Relaxed structures: InGa4AlSb6

One point defect at a time was put into InGa4AlSb6: Ga vacancy (site 1 of 2); In-on-Ga antisite (site 2 of 2); Sb vacancy (next to 1 Al, 2 Ga and 1 In). The perfect cell has 24 atoms. Its lattice was held, and the atoms relaxed.

A neutral Ga vacancy (site 1 of 2) in InGa4AlSb6 (P2), 24-atom cell, relaxed in r2SCAN:
23
Lattice="6.2093 -0.0014 6.207 -6.2093 0.0014 6.207 3.1068 -9.3214 0" pbc="T T T"
Sb 1.586 -7.709 1.511
Sb 1.502 -1.627 1.508
Ga 3.117 -6.189 3.104
In -0.046 -9.287 3.188
Ga 0.039 -3.168 3.166
Sb 4.618 -7.705 4.706
Sb 1.533 -4.756 4.716
Sb -1.499 -1.636 4.737
Sb 4.707 -1.626 4.66
Sb -1.56 -7.562 4.823
Al 3.088 -9.294 6.245
Ga 6.211 -6.171 6.208
Ga -3.093 -3.19 6.24
Ga 3.099 -3.165 6.199
Sb 1.532 -7.536 7.552
Sb -1.499 -4.798 7.664
Sb 1.498 -1.631 7.727
Sb 4.671 -4.645 7.795
In 0.056 -9.252 9.23
Ga 3.095 -6.226 9.3
Ga -0.039 -3.198 9.255
Sb 1.551 -4.659 10.83
Al 3.117 -9.311 12.394

A neutral Ga vacancy (site 1 of 2) in InGa4AlSb6 (P2), 24-atom cell, relaxed in PBEsol:
23
Lattice="6.1833 -0.0005 6.1815 -6.1833 0.0005 6.1815 3.0923 -9.2779 0" pbc="T T T"
Sb 1.583 -7.681 1.513
Sb 1.501 -1.638 1.508
Ga 3.1 -6.122 3.098
In -0.064 -9.226 3.209
Ga 0.053 -3.161 3.18
Sb 4.684 -1.63 4.615
Sb 4.599 -7.67 4.678
Sb -1.494 -1.628 4.726
Sb 1.468 -4.807 4.779
Sb -1.525 -7.454 4.859
Al 3.056 -9.228 6.239
Ga 6.186 -6.143 6.185
Ga -3.066 -3.198 6.226
Ga 3.078 -3.144 6.16
Sb 1.476 -7.413 7.461
Sb -1.439 -4.859 7.56
Sb 1.493 -1.612 7.702
Sb 4.651 -4.62 7.773
In 0.072 -9.183 9.158
Ga -0.046 -3.211 9.189
Ga 3.078 -6.223 9.255
Sb 1.548 -4.638 10.779
Al 3.116 -9.272 12.322

A neutral In-on-Ga antisite (site 2 of 2) in InGa4AlSb6 (P2), 24-atom cell, relaxed in r2SCAN:
24
Lattice="6.2093 -0.0014 6.207 -6.2093 0.0014 6.207 3.1068 -9.3214 0" pbc="T T T"
Sb 1.55 -7.774 1.408
Sb 1.499 -1.627 1.488
In 3.105 -6.217 3.107
Ga -0.025 -3.098 3.105
Sb -1.606 -7.672 4.724
Sb 1.497 -4.583 4.687
Sb 4.724 -1.669 4.698
Sb -1.515 -1.59 4.704
Sb 4.675 -7.78 4.791
Ga 6.213 -6.163 6.209
Ga 0 -6.144 6.207
Ga -3.106 -3.131 6.183
Ga 3.106 -3.138 6.233
Al -0.004 -0.021 6.241
Sb 1.604 -7.68 7.695
Sb -1.504 -4.593 7.721
Sb 1.499 -1.631 7.729
Sb 4.66 -4.661 7.786
In 6.183 -9.303 9.315
Ga 3.107 -6.191 9.312
Ga 0.024 -3.145 9.31
In -3.076 -0.023 9.304
Sb 1.558 -4.67 10.843
Al 0.006 -0.03 12.376

A neutral In-on-Ga antisite (site 2 of 2) in InGa4AlSb6 (P2), 24-atom cell, relaxed in PBEsol:
24
Lattice="6.1833 -0.0005 6.1815 -6.1833 0.0005 6.1815 3.0923 -9.2779 0" pbc="T T T"
Sb 1.539 -7.74 1.402
Sb 1.495 -1.619 1.484
In 3.088 -6.194 3.095
Ga -0.024 -3.082 3.091
Sb -1.598 -7.632 4.706
Sb 1.491 -4.56 4.668
Sb 4.704 -1.661 4.677
Sb -1.512 -1.584 4.682
Sb 4.658 -7.743 4.772
Ga 0 -6.113 6.183
Ga 6.186 -6.13 6.185
Ga -3.094 -3.117 6.157
Ga 3.096 -3.123 6.207
Al -0.007 -0.022 6.213
Sb 1.596 -7.641 7.663
Sb -1.503 -4.575 7.691
Sb 1.492 -1.626 7.695
Sb 4.641 -4.638 7.754
In 6.151 -9.26 9.276
Ga 3.094 -6.162 9.274
Ga 0.023 -3.134 9.272
In -3.06 -0.022 9.265
Sb 1.552 -4.648 10.799
Al 0.008 -0.03 12.324

A neutral Sb vacancy (next to 1 Al, 2 Ga and 1 In) in InGa4AlSb6 (P2), 24-atom cell, relaxed in r2SCAN:
23
Lattice="6.2093 -0.0014 6.207 -6.2093 0.0014 6.207 3.1068 -9.3214 0" pbc="T T T"
Sb 1.554 -7.628 1.493
Sb 1.616 -1.66 1.618
Ga 3.201 -6.253 3.12
Ga -0.062 -3.199 3.051
In 3.621 -0.778 3.618
Sb 4.791 -7.891 4.601
Sb -1.606 -7.584 4.628
Sb 1.545 -4.719 4.623
Sb -1.495 -1.638 4.707
Ga 3.036 -2.958 6.01
Ga 6.145 -6.144 6.103
Ga -3.183 -3.168 6.121
Al 3.094 -9.227 6.166
Ga 0.032 -6.224 6.307
Al -2.729 -8.986 6.551
Sb 4.559 -4.581 7.622
Sb 1.444 -1.561 7.64
Sb -1.612 -4.639 7.73
Sb 1.499 -7.89 7.851
Ga 2.945 -6.101 9.196
Ga -0.283 -2.853 9.256
In 3.094 -0.031 9.296
Sb 1.368 -4.512 10.736

A neutral Sb vacancy (next to 1 Al, 2 Ga and 1 In) in InGa4AlSb6 (P2), 24-atom cell, relaxed in PBEsol:
23
Lattice="6.1833 -0.0005 6.1815 -6.1833 0.0005 6.1815 3.0923 -9.2779 0" pbc="T T T"
Sb 1.539 -7.591 1.478
Sb 1.637 -1.645 1.64
Ga -0.063 -3.188 3.031
Ga 3.193 -6.236 3.099
In 3.63 -0.82 3.66
Sb 4.787 -7.875 4.564
Sb -1.59 -7.526 4.592
Sb 1.541 -4.702 4.599
Sb -1.483 -1.632 4.692
Ga 3.026 -2.931 5.968
Al 3.074 -9.169 6.143
Ga 6.111 -6.115 6.067
Ga -3.178 -3.149 6.092
Ga 0.035 -6.196 6.29
Al -2.697 -8.933 6.527
Sb 4.529 -4.552 7.576
Sb 1.432 -1.552 7.608
Sb -1.611 -4.613 7.694
Sb 1.46 -7.876 7.842
Ga 2.916 -6.069 9.146
Ga -0.303 -2.825 9.229
In 3.085 -0.035 9.255
Sb 1.349 -4.479 10.684
